Relaxed structures: WTaMoRu5

In WTaMoRu5, every Ru atom was replaced by Co or Ni. Each began in the structure of WTaMoRu5, and the atoms and the lattice relaxed within its symmetry.

WTaMoCo5 (Cm), relaxed in r2SCAN:
{"group": "Cm", "cell": {"a": 8.416, "b": 5.197, "c": 6.141, "beta": 133.0}, "sites": [["Co", "2a", 0.0035, 0.5, 0.0136], ["Co", "4b", 0.2365, 0.2671, 0.4789], ["Co", "4b", 0.3251, 0.2543, 0.1452], ["Mo", "2a", 0.0904, 0, 0.6445], ["Ta", "2a", 0.0478, 0.5, 0.6451], ["W", "2a", 0.0156, 0, 0.0093]]}

WTaMoCo5 (Cm), relaxed in HSE06:
{"group": "Cm", "cell": {"a": 8.403, "b": 5.169, "c": 6.108, "beta": 132.98}, "sites": [["Co", "2a", 0.4974, 0, 0.005], ["Co", "4b", 0.237, 0.2611, 0.4808], ["Co", "4b", 0.3271, 0.2554, 0.1469], ["Mo", "2a", 0.0841, 0, 0.6452], ["Ta", "2a", 0.0497, 0.5, 0.6463], ["W", "2a", 0.0211, 0, 0.009]]}

WTaMoNi5 (Cm), relaxed in r2SCAN:
{"group": "Cm", "cell": {"a": 8.435, "b": 5.185, "c": 6.185, "beta": 131.76}, "sites": [["Mo", "2a", 0.412, 0.5, 0.3476], ["Ni", "2a", 0.4964, 0, 0.9868], ["Ni", "4b", 0.17, 0.2444, 0.8419], ["Ni", "4b", 0.2677, 0.2341, 0.534], ["Ta", "2a", 0.4462, 0, 0.3487], ["W", "2a", 0.4894, 0.5, 0.0043]]}

WTaMoNi5 (Cm), relaxed in HSE06:
{"group": "Cm", "cell": {"a": 8.493, "b": 5.208, "c": 6.116, "beta": 131.95}, "sites": [["Mo", "2a", 0.4216, 0.5, 0.354], ["Ni", "2a", 0.0061, 0.5, 0.0016], ["Ni", "4b", 0.1709, 0.241, 0.8458], ["Ni", "4b", 0.2645, 0.2332, 0.5262], ["Ta", "2a", 0.4473, 0, 0.352], ["W", "2a", 0.4738, 0.5, 0.9876]]}

WTaMoCo5 (Cm), held on the lattice of WTaMoRu5, spin-polarized, relaxed in PBEsol:
{"group": "Cm", "cell": {"a": 8.832, "b": 5.557, "c": 6.444, "beta": 133.24}, "sites": [["Co", "2a", 0.4984, 0, 0.0063], ["Co", "4b", 0.2353, 0.2618, 0.4781], ["Co", "4b", 0.3226, 0.2544, 0.1417], ["Mo", "2a", 0.0853, 0, 0.6444], ["Ta", "2a", 0.0499, 0.5, 0.6454], ["W", "2a", 0.031, 0, 0.0252]]}
